Computed properties of MnCoPt (P3m1)

This crystal was derived from FeCoNi (P3m1; itself made from Fe by substitution) by replacing Fe by Mn, then replacing Ni by Pt.

PBE: plane-wave DFT (VASP), gave the structure
r2SCAN: meta-GGA DFT (Quantum ESPRESSO), at the PBE geometry
LDA: plane-wave DFT (GPAW), at the PBE geometry

Computing times, on virtual CPUs of a shared server
Method | k-points | One run
PBE (VASP) | 11×11×16 | not given
LDA (GPAW) | 11×11×16 | 2.5 min on 4 CPUs
r2SCAN (Quantum ESPRESSO) | 11×11×16 | not given
One run is the wall time to compute the 3-atom cell from scratch, at fixed geometry with those k-points, plus any analysis of its bands, orbitals and charges, which differs between methods.

The density of states is a broadened average over interpolated bands, and can be 20% or more from the value at the Fermi level itself. The formation energy's elemental references include antiferromagnetic fcc Mn. The Fermi velocity is from interpolated bands, which at times puts it 10 to 20% too low. Bulk MnCoPt was computed with parallel spins. At its relaxed geometry under PBE, the lower of two antiparallel starts ends about 20 meV per magnetic atom higher, and no other order was tried.

Property | PBE | r2SCAN | LDA
Formation energy (eV/atom) | −0.024 | n/a | n/a
Spin moment per atom (μB) | 1.79 | 2.08 | 1.62
Volume per atom (Å³) | 13.52 | n/a | n/a
Density of states at E_F (states/eV per atom) | 1.22 | 0.72 | 1.52
Mean Fermi velocity (10⁵ m/s) | 2.7 | 4.2 | 2.3

It has no band gap in PBE, and the states at the Fermi level are mainly Co d, Mn d and Pt d.

The machine-learned potential MACE-MPA-0 relaxes the crystal into a higher symmetry, or very nearly so.

The crystal is trigonal, P3m1 (No. 156), with a = 4.182 Å, c = 2.678 Å. Its sites are Mn 1a (0, 0, 0.053); Co 1c (2/3, 1/3, 0.271); Pt 1b (1/3, 2/3, 0.676).